Orthorhombic ZrSnS2Se2 from first principles

ZrSnS2Se2 was derived from GeSSe (I212121; itself made from GeSe2 by substitution) by replacing Ge by Zr, then making a 2 + 2 superlattice of Zr and Sn (001) planes ({001} on the underlying tetragonal axes).

Method
Structure relaxed by PBE in the program VASP.

Computing times, on virtual CPUs of a shared server
Method | k-points | One run
PBE (VASP) | 4×4×2 | 3 min on 2 CPUs
One run is the wall time to compute the 12-atom cell from scratch, at fixed geometry with those k-points, plus any analysis of its bands, orbitals and charges, which differs between methods.

The formation energy's elemental references include the S8 molecule.

Structure
The crystal is orthorhombic (P2221). Its primitive cell in extended XYZ format, in Å:
12
Lattice="6.158 0 0 0 6.3198 0 0 0 10.4017" pbc="T T T"
S 1.526 2.962 0.044
S 4.632 6.122 5.157
S 4.632 0.198 0.044
S 1.526 3.358 5.157
Sn 3.079 1.58 1.316
Sn 3.079 4.74 3.885
Zr 0 4.74 6.445
Zr 0 1.58 9.158
Se 1.515 0 2.6
Se 4.69 3.16 7.801
Se 4.643 3.16 2.6
Se 1.468 0 7.801

Zr has 2 S at 2.43 and 2 Se at 2.55 Å; Sn has 2 S at 2.44 and 2 Se at 2.57 Å.

Properties
Property | PBE
Band gap (eV) | 1.50
Formation energy (eV/atom) | −0.715
Volume per atom (Å³) | 33.73
Harmonic-mean electron mass (m_e) | 0.586
Harmonic-mean hole mass (m_e) | 1.52

In PBE the gap is direct in this ordered cell; the valence edge is mainly Se p; the conduction edge is mainly Zr d, Se p and Sn s. The machine-learned potential MACE-MPA-0+D3(BJ) has no result, as it relaxes the crystal to another structure.